Relaxed structures: TiN

In TiN, every Ti atom was replaced by Sc, Zr or Nb. Each began in the structure of TiN, and the atoms and the lattice relaxed within its symmetry.

ZrN (Fm-3m), relaxed in PBE (CP2K):
{"group": "Fm-3m", "cell": {"a": 4.612}, "sites": [["N", "4b", 0, 0, 0.5], ["Zr", "4a", 0, 0, 0]]}
